Relaxed structures: Nb2GaC

In Nb2GaC, one Ga atom in 8 was replaced by Hg or Pb. All runs used one cell of 32 atoms, in which the atoms and the lattice relaxed.

Nb2GaC (P63/mmc), relaxed in r2SCAN+rVV10:
{"group": "P6_3/mmc", "cell": {"a": 3.128, "c": 13.541}, "sites": [["C", "2a", 0, 0, 0], ["Ga", "2d", "1/3", "2/3", 0.75], ["Nb", "4f", "1/3", "2/3", 0.0904]]}

Hg substituting for Ga in Nb2GaC (P63/mmc), 1 in 8, relaxed in r2SCAN:
{"group": "P-6m2", "cell": {"a": 6.296, "c": 13.646}, "sites": [["C", "2h", "1/3", "2/3", 0.2532], ["C", "6n", 0.3351, 0.1675, 0.2522], ["Ga", "1f", "2/3", "1/3", 0.5], ["Ga", "3j", 0.0082, 0.5041, 0], ["Ga", "3k", 0.1649, 0.3298, 0.5], ["Hg", "1a", 0, 0, 0], ["Nb", "2g", 0, 0, 0.341], ["Nb", "2i", "2/3", "1/3", 0.1617], ["Nb", "6n", 0.1678, 0.3355, 0.1652], ["Nb", "6n", 0.5004, 0.0008, 0.342]]}

Hg substituting for Ga in Nb2GaC (P63/mmc), 1 in 8, relaxed in PBEsol:
{"group": "P-6m2", "cell": {"a": 6.253, "c": 13.569}, "sites": [["C", "2h", "1/3", "2/3", 0.2532], ["C", "6n", 0.3348, 0.1674, 0.2522], ["Ga", "1f", "2/3", "1/3", 0.5], ["Ga", "3j", 0.0058, 0.5029, 0], ["Ga", "3k", 0.1652, 0.3304, 0.5], ["Hg", "1a", 0, 0, 0], ["Nb", "2g", 0, 0, 0.3407], ["Nb", "2i", "2/3", "1/3", 0.1623], ["Nb", "6n", 0.1677, 0.3355, 0.1653], ["Nb", "6n", 0.5003, 0.0007, 0.3417]]}

Hg substituting for Ga in Nb2GaC (P63/mmc), 1 in 8, relaxed in r2SCAN+rVV10:
{"group": "P-6m2", "cell": {"a": 6.278, "c": 13.618}, "sites": [["C", "2h", "1/3", "2/3", 0.2531], ["C", "6n", 0.3351, 0.1675, 0.2521], ["Ga", "1f", "2/3", "1/3", 0.5], ["Ga", "3j", 0.0083, 0.5041, 0], ["Ga", "3k", 0.1649, 0.3299, 0.5], ["Hg", "1a", 0, 0, 0], ["Nb", "2g", 0, 0, 0.3412], ["Nb", "2i", "2/3", "1/3", 0.1612], ["Nb", "6n", 0.1677, 0.3355, 0.1648], ["Nb", "6n", 0.5004, 0.0008, 0.3423]]}

Hg substituting for Ga in Nb2GaC (P63/mmc), 1 in 8, relaxed in HSE06:
{"group": "P-6m2", "cell": {"a": 6.269, "c": 13.628}, "sites": [["C", "2h", "1/3", "2/3", 0.2531], ["C", "6n", 0.3348, 0.1674, 0.2522], ["Ga", "1f", "2/3", "1/3", 0.5], ["Ga", "3j", 0.0059, 0.5029, 0], ["Ga", "3k", 0.1649, 0.3297, 0.5], ["Hg", "1a", 0, 0, 0], ["Nb", "2g", 0, 0, 0.3398], ["Nb", "2i", "2/3", "1/3", 0.1632], ["Nb", "6n", 0.1677, 0.3353, 0.1662], ["Nb", "6n", 0.5003, 0.0007, 0.3409]]}

Pb substituting for Ga in Nb2GaC (P63/mmc), 1 in 8, relaxed in r2SCAN:
{"group": "P-6m2", "cell": {"a": 6.31, "c": 13.64}, "sites": [["C", "2h", "1/3", "2/3", 0.2545], ["C", "6n", 0.3346, 0.1673, 0.2527], ["Ga", "1f", "2/3", "1/3", 0.5], ["Ga", "3j", 0.006, 0.503, 0], ["Ga", "3k", 0.166, 0.3319, 0.5], ["Nb", "2g", 0, 0, 0.3416], ["Nb", "2i", "2/3", "1/3", 0.1613], ["Nb", "6n", 0.1686, 0.3371, 0.1654], ["Nb", "6n", 0.5006, 0.0012, 0.3419], ["Pb", "1a", 0, 0, 0]]}

Pb substituting for Ga in Nb2GaC (P63/mmc), 1 in 8, relaxed in PBEsol:
{"group": "P-6m2", "cell": {"a": 6.264, "c": 13.57}, "sites": [["C", "2h", "1/3", "2/3", 0.2545], ["C", "6n", 0.3344, 0.1672, 0.2527], ["Ga", "1f", "2/3", "1/3", 0.5], ["Ga", "3j", 0.0048, 0.5024, 0], ["Ga", "3k", 0.1661, 0.3322, 0.5], ["Nb", "2g", 0, 0, 0.3414], ["Nb", "2i", "2/3", "1/3", 0.1618], ["Nb", "6n", 0.1685, 0.3369, 0.1654], ["Nb", "6n", 0.5006, 0.0011, 0.3417], ["Pb", "1a", 0, 0, 0]]}

Pb substituting for Ga in Nb2GaC (P63/mmc), 1 in 8, relaxed in r2SCAN+rVV10:
{"group": "P-6m2", "cell": {"a": 6.291, "c": 13.62}, "sites": [["C", "2h", "1/3", "2/3", 0.2544], ["C", "6n", 0.3346, 0.1673, 0.2527], ["Ga", "1f", "2/3", "1/3", 0.5], ["Ga", "3j", 0.0061, 0.503, 0], ["Ga", "3k", 0.166, 0.332, 0.5], ["Nb", "2g", 0, 0, 0.3419], ["Nb", "2i", "2/3", "1/3", 0.1609], ["Nb", "6n", 0.1685, 0.3371, 0.1651], ["Nb", "6n", 0.5006, 0.0012, 0.3421], ["Pb", "1a", 0, 0, 0]]}

Pb substituting for Ga in Nb2GaC (P63/mmc), 1 in 8, relaxed in HSE06:
{"group": "P-6m2", "cell": {"a": 6.279, "c": 13.613}, "sites": [["C", "2h", "1/3", "2/3", 0.254], ["C", "6n", 0.3344, 0.1672, 0.2526], ["Ga", "1f", "2/3", "1/3", 0.5], ["Ga", "3j", 0.0043, 0.5021, 0], ["Ga", "3k", 0.166, 0.332, 0.5], ["Nb", "2g", 0, 0, 0.3406], ["Nb", "2i", "2/3", "1/3", 0.1624], ["Nb", "6n", 0.1683, 0.3366, 0.1658], ["Nb", "6n", 0.5005, 0.001, 0.3408], ["Pb", "1a", 0, 0, 0]]}

Pb substituting for Ga in Nb2GaC (P63/mmc), 1 in 8, relaxed in HISS:
{"group": "P-6m2", "cell": {"a": 6.26, "c": 13.567}, "sites": [["C", "2h", "1/3", "2/3", 0.254], ["C", "6n", 0.3345, 0.1672, 0.2526], ["Ga", "1f", "2/3", "1/3", 0.5], ["Ga", "3j", 0.0046, 0.5023, 0], ["Ga", "3k", 0.166, 0.3319, 0.5], ["Nb", "2g", 0, 0, 0.3407], ["Nb", "2i", "2/3", "1/3", 0.1623], ["Nb", "6n", 0.1683, 0.3366, 0.1658], ["Nb", "6n", 0.5005, 0.0011, 0.3409], ["Pb", "1a", 0, 0, 0]]}
